Relaxed structures: PbSeO3

In a sheet of PbSeO3, a fraction x of the Se atoms was replaced by S. Every composition used one cell of 10 atoms with 2 of these sites, and the atoms and the in-plane lattice relaxed.

A sheet of PbSeO3, unstable to distortion according to a learned potential, relaxed in PBEsol (VASP):
10
Lattice="6.7229 0 0 0 5.8783 0 0 0 16.4589" pbc="T T F"
O 6.644 1.47 6.91
Pb 4.183 1.47 7.043
O 2.07 0.185 7.872
O 2.07 2.754 7.872
Se 0.942 1.47 8.249
Se 5.781 4.409 8.21
O 4.653 3.124 8.587
O 4.653 5.693 8.587
Pb 2.54 4.409 9.416
O 0.079 4.409 9.549

A sheet of Pb2SeSO6, relaxed in PBEsol (VASP):
10
Lattice="6.6601 0 0 0 5.7556 0 0 0 15.5642" pbc="T T F"
O 0.042 1.439 6.528
Pb 4.197 1.439 6.581
O 2.001 0.241 7.378
O 2.001 2.637 7.378
S 1.021 1.439 7.681
Se 5.727 4.317 7.817
O 4.578 3.039 8.154
O 4.578 5.594 8.154
Pb 2.456 4.317 8.966
O 0.042 4.317 9.183

A sheet of PbSO3, relaxed in PBEsol (VASP) (doubtful):
10
Lattice="6.6296 0 0 0 5.634 0 0 0 15.5192" pbc="T T F"
O 0.083 1.409 6.45
Pb 4.274 1.409 6.583
O 2.032 0.214 7.32
O 2.032 2.603 7.32
S 1.045 1.409 7.61
S 5.585 4.226 7.909
O 4.598 3.031 8.199
O 4.598 5.42 8.199
Pb 2.356 4.226 8.936
O 6.547 4.226 9.069
